CeAuSbBi (Pmm2)

This crystal was derived from LaAuSbBi (Pmm2; itself made from LaAuSb2 by substitution) by replacing La by Ce.

We optimised the atoms and lattice with plane-wave PBEsol in VASP, keeping the symmetry. We then ran r2SCAN (VASP) on the result. For comparison we relaxed it with the machine-learned potential MACE-MPA-0.

Computing times, on virtual CPUs of a shared Intel Xeon server
Method | k-points | One run
PBEsol (VASP) | 9×9×4 | 6.5 min on 16 CPUs
r2SCAN (VASP) | 9×9×4 | 22 min on 8 CPUs
MACE-MPA-0 | n/a | under 1 s on 1 CPU
One run is the wall time to compute the 8-atom cell from scratch, at fixed geometry with those k-points, plus any analysis of its bands, orbitals and charges, which differs between methods.

The density of states is a broadened average over interpolated bands, and can be 20% or more from the value at the Fermi level itself. The spins were started parallel, and another order may lie lower.

The crystal is orthorhombic, Pmm2 (No. 25), with a = 4.504 Å, b = 4.508 Å, c = 9.760 Å. Its sites are Sb 1d (1/2, 1/2, 0.500), 1c (1/2, 0, 0.185); Ce 1b (0, 1/2, 0.244), 1c (1/2, 0, 0.757); Au 1a (0, 0, 0.004), 1d (1/2, 1/2, 0.004); Bi 1a (0, 0, 0.499), 1b (0, 1/2, 0.806).

Formation energy (eV/atom): PBEsol gives −0.630, MACE-MPA-0 gives −0.628
Spin moment per atom (μB): PBEsol gives 0.14, r2SCAN gives 0.20
Volume per atom (Å³): PBEsol gives 24.77, MACE-MPA-0 gives 26.14
Bulk modulus (GPa): MACE-MPA-0 gives 60
Density of states within 0.4 eV of E_F (states/eV per atom): PBEsol gives 2.01, r2SCAN gives 0.88

It has no band gap in PBEsol, and the states at the Fermi level are mainly Ce f.

At 0 K, MACE-MPA-0 finds no imaginary vibration in a supercell of 32 atoms.